Computed properties of ScCr2Si2 (I4/mmm)

ScCr2Si2 was modelled from SmCr2Si2 (I4/mmm) by replacing Sm by Sc.

VASP relaxed the cell in PBEsol, with PBE PAW potentials (Si, Sc_sv, Cr_pv), a 500 eV cutoff, Gaussian smearing of 0.1 eV. That geometry also served for r2SCAN+SOC (VASP) and TASK (VASP). A copy was also relaxed with the machine-learned potential MACE-MPA-0.

Computing times, on virtual CPUs of a shared Intel Xeon server
Method | k-points | One run
PBEsol (VASP) | 10×10×10 | not given
r2SCAN+SOC (VASP) | 10×10×10 | not given
TASK (VASP) | 10×10×10 | not given
MACE-MPA-0 | n/a | under 1 s on 1 CPU
PBEsol+DMFT (w2dynamics) | 14×14×14 | 9.6 min on 8 CPUs
One run is the wall time to compute the 5-atom cell from scratch, at fixed geometry with those k-points, plus any analysis of its bands, orbitals and charges, which differs between methods. DMFT's k-points and times are for primitive cells, which can have fewer atoms, and one run covers its bands and all the iterations of its loop.

In a related crystal, the spin moment per atom still moved on a denser k-mesh. TASK is a meta-GGA for band gaps, whose exchange depends strongly on the kinetic energy density, with LDA correlation. The density of states is a broadened average over interpolated bands, and can be 20% or more from the value at the Fermi level itself. Bulk ScCr2Si2 was computed with parallel spins. At its relaxed geometry under PBEsol, the lower of two antiparallel starts ends about 40 meV per magnetic atom lower, so the moment, gap and stability given are not the ground state's.

The crystal is tetragonal (I4/mmm). Its primitive cell in extended XYZ format, in Å:
5
Lattice="-3.6596 0 0 0 3.6596 0 1.8298 -1.8298 -5.3201" pbc="T T T"
Si -1.83 1.83 -1.165
Si 0 0 -4.155
Cr -1.83 0 -2.66
Cr 0 1.83 -2.66
Sc 0 0 0

Property | Method and value
Formation energy (eV/atom) | PBEsol gives −0.429, MACE-MPA-0 gives −0.416
Spin moment per atom (μB) | PBEsol gives 0.16, r2SCAN+SOC gives 0.29, TASK gives 1.18
Volume per atom (Å³) | PBEsol gives 14.25, MACE-MPA-0 gives 14.49
Density of states at E_F (states/eV per atom) | PBEsol gives 0.92, r2SCAN+SOC gives 0.73, TASK gives 0.47

It has no band gap in PBEsol, and the states at the Fermi level are mainly Cr d. Dynamical mean-field theory (PBEsol+DMFT in w2dynamics; U = 4.5 eV and J = 0.7 eV on Cr d) describes the paramagnet at 600 K. Such results depend on U and J. The paramagnet is a metal whose quasiparticles are damped, so its mass enhancement is rough. It has a mass enhancement of 1.7 and unscreened d moments of up to 0.8 μB.

At 0 K, MACE-MPA-0 finds it unstable, with imaginary vibration at the zone centre (down to 62i cm⁻¹).